Crystal record: CuAlPI (I212121)

This crystal was derived from CuGaPI (I212121; itself made from CuInSe2 by substitution) by replacing Ga by Al.

The geometry is from PBE (our DFT code, 420 eV cutoff) under symmetry constraints. Single-point runs followed with the hybrid HSE06 (our DFT code). Values from the machine-learned potential MACE-MPA-0 follow a separate relaxation.

Computing times, on virtual CPUs of a shared Intel Xeon (Granite Rapids) server
Method | k-points | One run
PBE (our DFT code) | 6×6×6 | 2.5 min on 1 CPU
HSE06 (our DFT code) | 3×3×3 | 5.8 min on 1 CPU
MACE-MPA-0 | n/a | under 1 s on 1 CPU
One run is the wall time to compute the 8-atom cell from scratch, at fixed geometry with those k-points, plus any analysis of its bands, orbitals and charges, which differs between methods.

The HSE06 k-mesh misses a band edge, which was reached by a step of 0.41 eV along the PBE bands. Spin-orbit coupling is left out of the properties listed below, though the crystal holds I. The formation energy's elemental references include the I2 molecule and orthorhombic P.

{"space_group": "I212121 (No. 24)", "abc_angstrom": [5.768, 5.795, 11.966], "angles": [90, 90, 90], "sites": [["P", "4a", 0.2528, 0, 0.25], ["Cu", "4c", 0, 0.25, 0.3233], ["Al", "4c", 0, 0.25, 0.8427], ["I", "4b", 0.25, 0.4977, 0]]}

Property | Method and value
Band gap (eV) | PBE gives 0.55, HSE06 gives 1.26
Formation energy (eV/atom) | PBE gives −0.288, MACE-MPA-0 gives −0.327
Volume per atom (Å³) | PBE gives 25.00, MACE-MPA-0 gives 25.43
Bulk modulus (GPa) | PBE gives 34, MACE-MPA-0 gives 33
Harmonic-mean electron mass (m_e) | PBE gives 0.345
Harmonic-mean hole mass (m_e) | PBE gives 0.39

In PBE the gap is indirect; the valence edge is mainly P p, Cu d and I p; the conduction edge is mainly Al p. Local-orbital LDA in the program CP2K disagrees on the volume per atom, giving 23.10 Å³.

At 0 K, PBE finds no imaginary vibration at the zone centre.